Relaxed structures: Cu2HgSnS2Te2

In Cu2HgSnS2Te2, one Hg atom in 4 was replaced by Na, Cd or In. All runs used one cell of 32 atoms, in which the atoms and the lattice relaxed.

Cu2HgSnS2Te2 (Fmm2), relaxed in BEEF-vdW (VASP):
{"group": "Fmm2", "cell": {"a": 8.567, "b": 8.576, "c": 11.87}, "sites": [["Cu", "8b", 0.25, 0.25, 0.4999], ["Hg", "4a", 0, 0, 0.2193], ["S", "8d", 0.2363, 0, 0.5878], ["Sn", "4a", 0, 0, 0.7146], ["Te", "8c", 0, 0.2445, 0.8716]]}

Na substituting for Hg in Cu2HgSnS2Te2 (Fmm2), 1 in 4, relaxed in r2SCAN (our DFT code):
{"group": "Imm2", "cell": {"a": 8.367, "b": 16.748, "c": 11.706}, "sites": [["Cu", "8e", 0.2473, 0.1262, 0.0019], ["Cu", "8e", 0.2474, 0.3743, 0.0002], ["Hg", "2b", 0, 0.5, 0.7197], ["Hg", "4d", 0, 0.2517, 0.217], ["Na", "2a", 0, 0, 0.6833], ["S", "4c", 0.2223, 0.5, 0.0814], ["S", "4c", 0.2383, 0, 0.0913], ["S", "8e", 0.2374, 0.2492, 0.5911], ["Sn", "2a", 0, 0, 0.2183], ["Sn", "2b", 0, 0.5, 0.2143], ["Sn", "4d", 0, 0.2437, 0.7214], ["Te", "4d", 0, 0.1183, 0.8726], ["Te", "4d", 0, 0.1244, 0.3732], ["Te", "4d", 0, 0.3712, 0.869], ["Te", "4d", 0, 0.3772, 0.3744]]}

Na substituting for Hg in Cu2HgSnS2Te2 (Fmm2), 1 in 4, relaxed in PBEsol (our DFT code):
{"group": "Imm2", "cell": {"a": 8.296, "b": 16.497, "c": 11.663}, "sites": [["Cu", "8e", 0.2469, 0.126, 0.0029], ["Cu", "8e", 0.2471, 0.3739, 0.0001], ["Hg", "2b", 0, 0.5, 0.7176], ["Hg", "4d", 0, 0.2522, 0.2155], ["Na", "2a", 0, 0, 0.6797], ["S", "4c", 0.2215, 0.5, 0.0786], ["S", "4c", 0.2413, 0, 0.0904], ["S", "8e", 0.2406, 0.2494, 0.59], ["Sn", "2a", 0, 0, 0.219], ["Sn", "2b", 0, 0.5, 0.2153], ["Sn", "4d", 0, 0.2427, 0.7217], ["Te", "4d", 0, 0.1155, 0.8746], ["Te", "4d", 0, 0.1258, 0.3751], ["Te", "4d", 0, 0.3718, 0.87], ["Te", "4d", 0, 0.3762, 0.3769]]}

Na substituting for Hg in Cu2HgSnS2Te2 (Fmm2), 1 in 4, relaxed in BEEF-vdW (VASP):
{"group": "Imm2", "cell": {"a": 8.521, "b": 17.104, "c": 11.932}, "sites": [["Cu", "8e", 0.2452, 0.1263, 0.0009], ["Cu", "8e", 0.2473, 0.3744, 0.0008], ["Hg", "2b", 0, 0.5, 0.7225], ["Hg", "4d", 0, 0.2517, 0.2201], ["Na", "2a", 0, 0, 0.6809], ["S", "4c", 0.2219, 0.5, 0.0821], ["S", "4c", 0.2362, 0, 0.0913], ["S", "8e", 0.236, 0.2493, 0.5911], ["Sn", "2a", 0, 0, 0.2176], ["Sn", "2b", 0, 0.5, 0.2137], ["Sn", "4d", 0, 0.2437, 0.7206], ["Te", "4d", 0, 0.1176, 0.87], ["Te", "4d", 0, 0.1232, 0.3735], ["Te", "4d", 0, 0.3701, 0.8694], ["Te", "4d", 0, 0.3783, 0.3747]]}

Cd substituting for Hg in Cu2HgSnS2Te2 (Fmm2), 1 in 4, relaxed in r2SCAN (our DFT code):
{"group": "Imm2", "cell": {"a": 8.372, "b": 16.778, "c": 11.659}, "sites": [["Cd", "2a", 0, 0, 0.7074], ["Cu", "8e", 0.2488, 0.1247, 0.0003], ["Cu", "8e", 0.2497, 0.1257, 0.5008], ["Hg", "2b", 0, 0.5, 0.717], ["Hg", "4d", 0, 0.2503, 0.2163], ["S", "4c", 0.2371, 0.5, 0.0886], ["S", "4c", 0.2381, 0, 0.0886], ["S", "8e", 0.2382, 0.2504, 0.5885], ["Sn", "2a", 0, 0, 0.2165], ["Sn", "2b", 0, 0.5, 0.2182], ["Sn", "4d", 0, 0.2495, 0.717], ["Te", "4d", 0, 0.1236, 0.3719], ["Te", "4d", 0, 0.124, 0.8688], ["Te", "4d", 0, 0.3732, 0.872], ["Te", "4d", 0, 0.3761, 0.3728]]}

Cd substituting for Hg in Cu2HgSnS2Te2 (Fmm2), 1 in 4, relaxed in PBEsol (our DFT code):
{"group": "Imm2", "cell": {"a": 8.298, "b": 16.553, "c": 11.604}, "sites": [["Cd", "2a", 0, 0, 0.7068], ["Cu", "8e", 0.2486, 0.1248, 0.0005], ["Cu", "8e", 0.2498, 0.1255, 0.5012], ["Hg", "2b", 0, 0.5, 0.7143], ["Hg", "4d", 0, 0.2502, 0.2141], ["S", "4c", 0.2395, 0.5, 0.0873], ["S", "4c", 0.2407, 0, 0.0872], ["S", "8e", 0.241, 0.2504, 0.5872], ["Sn", "2a", 0, 0, 0.2171], ["Sn", "2b", 0, 0.5, 0.2188], ["Sn", "4d", 0, 0.2497, 0.7174], ["Te", "4d", 0, 0.1228, 0.8706], ["Te", "4d", 0, 0.125, 0.3737], ["Te", "4d", 0, 0.3747, 0.8736], ["Te", "4d", 0, 0.3748, 0.3745]]}

Cd substituting for Hg in Cu2HgSnS2Te2 (Fmm2), 1 in 4, relaxed in BEEF-vdW (VASP):
{"group": "Imm2", "cell": {"a": 8.546, "b": 17.134, "c": 11.873}, "sites": [["Cd", "2a", 0, 0, 0.7091], ["Cu", "8e", 0.248, 0.1248, 0.9998], ["Cu", "8e", 0.2494, 0.1258, 0.5003], ["Hg", "2b", 0, 0.5, 0.7199], ["Hg", "4d", 0, 0.2504, 0.219], ["S", "4c", 0.2363, 0, 0.0884], ["S", "4c", 0.2369, 0.5, 0.0889], ["S", "8e", 0.2365, 0.2505, 0.5883], ["Sn", "2a", 0, 0, 0.2152], ["Sn", "2b", 0, 0.5, 0.2172], ["Sn", "4d", 0, 0.2495, 0.7159], ["Te", "4d", 0, 0.1225, 0.3718], ["Te", "4d", 0, 0.1245, 0.8681], ["Te", "4d", 0, 0.3721, 0.8723], ["Te", "4d", 0, 0.3773, 0.3731]]}

In substituting for Hg in Cu2HgSnS2Te2 (Fmm2), 1 in 4, relaxed in r2SCAN (our DFT code):
{"group": "Imm2", "cell": {"a": 8.506, "b": 16.728, "c": 11.603}, "sites": [["Cu", "8e", 0.2444, 0.1257, 0.4987], ["Cu", "8e", 0.2493, 0.376, 0.5001], ["Hg", "2b", 0, 0.5, 0.7177], ["Hg", "4d", 0, 0.2534, 0.2141], ["In", "2a", 0, 0, 0.7124], ["S", "4c", 0.2389, 0, 0.0901], ["S", "4c", 0.245, 0, 0.5894], ["S", "8e", 0.2379, 0.2505, 0.5886], ["Sn", "2a", 0, 0, 0.2154], ["Sn", "2b", 0, 0.5, 0.2123], ["Sn", "4d", 0, 0.2531, 0.7148], ["Te", "4d", 0, 0.1255, 0.3684], ["Te", "4d", 0, 0.1262, 0.8714], ["Te", "4d", 0, 0.3743, 0.8788], ["Te", "4d", 0, 0.3774, 0.3741]]}

In substituting for Hg in Cu2HgSnS2Te2 (Fmm2), 1 in 4, relaxed in PBEsol (our DFT code):
{"group": "Imm2", "cell": {"a": 8.429, "b": 16.512, "c": 11.544}, "sites": [["Cu", "8e", 0.2458, 0.1255, 0.4995], ["Cu", "8e", 0.2497, 0.3759, 0.4999], ["Hg", "2b", 0, 0.5, 0.7147], ["Hg", "4d", 0, 0.2519, 0.2118], ["In", "2a", 0, 0, 0.7118], ["S", "4c", 0.2418, 0, 0.0886], ["S", "4c", 0.2485, 0, 0.5883], ["S", "8e", 0.242, 0.2505, 0.587], ["Sn", "2a", 0, 0, 0.216], ["Sn", "2b", 0, 0.5, 0.2157], ["Sn", "4d", 0, 0.2536, 0.7144], ["Te", "4d", 0, 0.1259, 0.8731], ["Te", "4d", 0, 0.1262, 0.3716], ["Te", "4d", 0, 0.3752, 0.3755], ["Te", "4d", 0, 0.3758, 0.8796]]}

In substituting for Hg in Cu2HgSnS2Te2 (Fmm2), 1 in 4, relaxed in BEEF-vdW (VASP):
{"group": "Imm2", "cell": {"a": 8.669, "b": 17.084, "c": 11.829}, "sites": [["Cu", "8e", 0.2441, 0.1258, 0.4986], ["Cu", "8e", 0.2495, 0.3761, 0.4998], ["Hg", "2b", 0, 0.5, 0.7214], ["Hg", "4d", 0, 0.2534, 0.2172], ["In", "2a", 0, 0, 0.7123], ["S", "4c", 0.2371, 0, 0.0897], ["S", "4c", 0.2448, 0, 0.5895], ["S", "8e", 0.2361, 0.2505, 0.5882], ["Sn", "2a", 0, 0, 0.2142], ["Sn", "2b", 0, 0.5, 0.212], ["Sn", "4d", 0, 0.2527, 0.7138], ["Te", "4d", 0, 0.1243, 0.368], ["Te", "4d", 0, 0.1263, 0.87], ["Te", "4d", 0, 0.3728, 0.8789], ["Te", "4d", 0, 0.3785, 0.3744]]}
